Relaxed structures: NbPd2Al

In NbPd2Al, a fraction x of the Nb atoms was replaced by Ta. Every composition used one cell of 12 atoms with 3 of these sites, and the atoms and the lattice relaxed.

NbPd2Al (started in P4/mmm), relaxed in HISS+SOC (our DFT code):
{"group": "Cmmm", "cell": {"a": 4.077, "b": 4.079, "c": 7.193}, "sites": [["Al", "2c", 0, 0.5, 0.5], ["Nb", "2b", 0, 0.5, 0], ["Pd", "4k", 0, 0, 0.2819]]}

TaNb2Pd6Al3 (Cmmm), relaxed in PBEsol (our DFT code):
{"group": "Cmmm", "cell": {"a": 4.05, "b": 12.159, "c": 7.237}, "sites": [["Al", "2c", 0, 0.5, 0.5], ["Al", "4j", 0, 0.1666, 0.5], ["Nb", "4i", 0, 0.1679, 0], ["Pd", "4k", 0, 0, 0.2768], ["Pd", "8n", 0, 0.3339, 0.2789], ["Ta", "2b", 0, 0.5, 0]]}

TaNb2Pd6Al3 (Cmmm), relaxed in OFR2 (VASP):
{"group": "Cmmm", "cell": {"a": 4.051, "b": 12.162, "c": 7.247}, "sites": [["Al", "2c", 0, 0.5, 0.5], ["Al", "4j", 0, 0.1666, 0.5], ["Nb", "4i", 0, 0.1678, 0], ["Pd", "4k", 0, 0, 0.2772], ["Pd", "8n", 0, 0.3339, 0.279], ["Ta", "2b", 0, 0.5, 0]]}

TaNb2Pd6Al3 (Cmmm), relaxed in HSE06 (our DFT code):
{"group": "Cmmm", "cell": {"a": 4.086, "b": 12.266, "c": 7.193}, "sites": [["Al", "2c", 0, 0.5, 0.5], ["Al", "4j", 0, 0.1667, 0.5], ["Nb", "4i", 0, 0.1681, 0], ["Pd", "4k", 0, 0, 0.2789], ["Pd", "8n", 0, 0.334, 0.2805], ["Ta", "2b", 0, 0.5, 0]]}

TaNb2Pd6Al3 (Cmmm), relaxed in HISS+SOC (our DFT code):
{"group": "Cmmm", "cell": {"a": 4.082, "b": 12.255, "c": 7.174}, "sites": [["Al", "2c", 0, 0.5, 0.5], ["Al", "4j", 0, 0.1667, 0.5], ["Nb", "4i", 0, 0.1682, 0], ["Pd", "4k", 0, 0, 0.2796], ["Pd", "8n", 0, 0.3341, 0.2819], ["Ta", "2b", 0, 0.5, 0]]}

Ta2NbPd6Al3 (Cmmm), relaxed in PBEsol (our DFT code):
{"group": "Cmmm", "cell": {"a": 4.067, "b": 12.213, "c": 7.179}, "sites": [["Al", "2d", 0, 0, 0.5], ["Al", "4j", 0, 0.3333, 0.5], ["Nb", "2a", 0, 0, 0], ["Pd", "4l", 0, 0.5, 0.2783], ["Pd", "8n", 0, 0.1673, 0.2764], ["Ta", "4i", 0, 0.3345, 0]]}

Ta2NbPd6Al3 (Cmmm), relaxed in HSE06 (our DFT code):
{"group": "Cmmm", "cell": {"a": 4.091, "b": 12.281, "c": 7.176}, "sites": [["Al", "2d", 0, 0, 0.5], ["Al", "4j", 0, 0.3333, 0.5], ["Nb", "2a", 0, 0, 0], ["Pd", "4l", 0, 0.5, 0.2809], ["Pd", "8n", 0, 0.1674, 0.2789], ["Ta", "4i", 0, 0.335, 0]]}

Ta2NbPd6Al3 (Cmmm), relaxed in HISS+SOC (our DFT code):
{"group": "Cmmm", "cell": {"a": 4.089, "b": 12.268, "c": 7.157}, "sites": [["Al", "2d", 0, 0, 0.5], ["Al", "4j", 0, 0.3333, 0.5], ["Nb", "2a", 0, 0, 0], ["Pd", "4l", 0, 0.5, 0.2821], ["Pd", "8n", 0, 0.1674, 0.2798], ["Ta", "4i", 0, 0.3352, 0]]}

TaPd2Al (Cmmm), relaxed in r2SCAN (our DFT code):
{"group": "Cmmm", "cell": {"a": 4.094, "b": 4.096, "c": 7.184}, "sites": [["Al", "2c", 0, 0.5, 0.5], ["Pd", "4k", 0, 0, 0.2781], ["Ta", "2b", 0, 0.5, 0]]}

TaPd2Al (Cmmm), relaxed in PBEsol (our DFT code):
{"group": "Cmmm", "cell": {"a": 4.074, "b": 4.078, "c": 7.155}, "sites": [["Al", "2c", 0, 0.5, 0.5], ["Pd", "4k", 0, 0, 0.2764], ["Ta", "2b", 0, 0.5, 0]]}

TaPd2Al (Cmmm), relaxed in OFR2 (VASP):
{"group": "Cmmm", "cell": {"a": 4.073, "b": 4.077, "c": 7.171}, "sites": [["Al", "2c", 0, 0.5, 0.5], ["Pd", "4k", 0, 0, 0.2768], ["Ta", "2b", 0, 0.5, 0]]}

TaPd2Al (Cmmm), relaxed in HSE06 (our DFT code):
{"group": "Cmmm", "cell": {"a": 4.094, "b": 4.095, "c": 7.172}, "sites": [["Al", "2c", 0, 0.5, 0.5], ["Pd", "4k", 0, 0, 0.2793], ["Ta", "2b", 0, 0.5, 0]]}

TaPd2Al (Cmmm), relaxed in HISS+SOC (our DFT code):
{"group": "Cmmm", "cell": {"a": 4.093, "b": 4.096, "c": 7.141}, "sites": [["Al", "2c", 0, 0.5, 0.5], ["Pd", "4k", 0, 0, 0.2802], ["Ta", "2b", 0, 0.5, 0]]}
